Relaxed structures: AlOCl

Sheets with different numbers of (001) layers were taken from layered AlOCl, stacked as in the bulk. Each sheet stands free in vacuum, and its atoms and in-plane lattice relaxed.

A sheet of AlOCl (Pmmn), 1 layer, relaxed in rev-vdW-DF2 (VASP):
6
Lattice="3.1576 0 0 0 3.6343 0 0 0 18.0227" pbc="T T F"
Cl 0 0 6.497
Al 1.579 0 8.177
O 1.579 1.817 8.623
O 0 0 9.399
Al 0 1.817 9.845
Cl 1.579 1.817 11.526

A sheet of AlOCl (Pmmn), 2 layers, relaxed in rev-vdW-DF2 (VASP):
12
Lattice="3.1587 0 0 0 3.6345 0 0 0 25.8192" pbc="T T F"
Cl 0 0 6.488
Al 1.579 0 8.169
O 1.579 1.817 8.614
O 0 0 9.391
Al 0 1.817 9.836
Cl 1.579 1.817 11.515
Cl 0 0 14.304
Al 1.579 0 15.983
O 1.579 1.817 16.428
O 0 0 17.205
Al 0 1.817 17.651
Cl 1.579 1.817 19.331
